Monoclinic Sc3AsS2Se4 from first principles

This crystal was derived from Sb2SSe2 (R-3m) by replacing 25% of the Sb by As in an ordered pattern, then replacing Sb by Sc.

r2SCAN+D3(BJ): meta-GGA DFT (our DFT code), gave the structure
HSE06+D3(BJ): hybrid DFT (our DFT code), relaxed for itself
rVV10: plane-wave DFT (our DFT code), relaxed for itself

Computing times, on virtual CPUs of a shared AMD EPYC server
Method | k-points | One run
r2SCAN+D3(BJ) (our DFT code) | 6×4×6 | 1.7 min on 1 CPU
rVV10 (our DFT code) | 6×4×6 | 67 s on 1 CPU
r2SCAN+SOC (our DFT code) | 6×4×6 | 2.8 min on 2 CPUs
HSEsol (VASP) | 3×2×3 | not given
HSE06+D3(BJ) (our DFT code) | 4×3×4 | 82 s on 2 CPUs
One run is the wall time to compute the 10-atom cell from scratch, at fixed geometry with those k-points, plus any analysis of its bands, orbitals and charges, which differs between methods. Semilocal runs correct the energies, forces and stresses of HSE06+D3(BJ) (our DFT code) for a coarse k-mesh, and a single run's time leaves them out.

The formation energy's elemental references include the S8 molecule. HSE06+D3(BJ) (our DFT code): In tests on layered crystals, this functional made a layer's own lattice about 1% too small, and put the layers about 3% too close. The HSE06+D3(BJ) k-mesh is coarse, which can put its gap about 0.05 eV off.

The crystal is monoclinic (Cm). Its primitive cell in extended XYZ format, in Å:
10
Lattice="-3.7438 0 0 0 -6.556 0.0079 1.8719 1.082 9.2345" pbc="T T T"
S -1.872 1.017 9.201
S 0 -2.126 9.147
Se 0 0.035 6.136
Se -1.872 -3.297 6.171
Se 0 -2.179 3.084
Se -1.872 -5.502 3.177
As 0 -4.322 1.971
Sc -1.872 -1.173 1.425
Sc 0 -4.362 7.586
Sc -1.872 -1.101 7.544

Property | r2SCAN+D3(BJ) | HSE06+D3(BJ) | rVV10
Band gap (eV) | 1.06 | 1.34 | 0.86
Formation energy (eV/atom) | −1.588 | −1.609 | −1.397
Volume per atom (Å³) | 22.67 | 21.48 | 23.38
Bulk modulus (GPa) | n/a | n/a | 40
Harmonic-mean electron mass (m_e) | 0.766 | 0.613 | 0.749
Harmonic-mean hole mass (m_e) | 0.76 | 0.62 | n/a

In r2SCAN+D3(BJ) the gap is indirect; the valence edge is mainly Se p; the conduction edge is mainly Sc d and As p.

At 0 K, r2SCAN+D3(BJ) finds no imaginary vibration at the zone centre.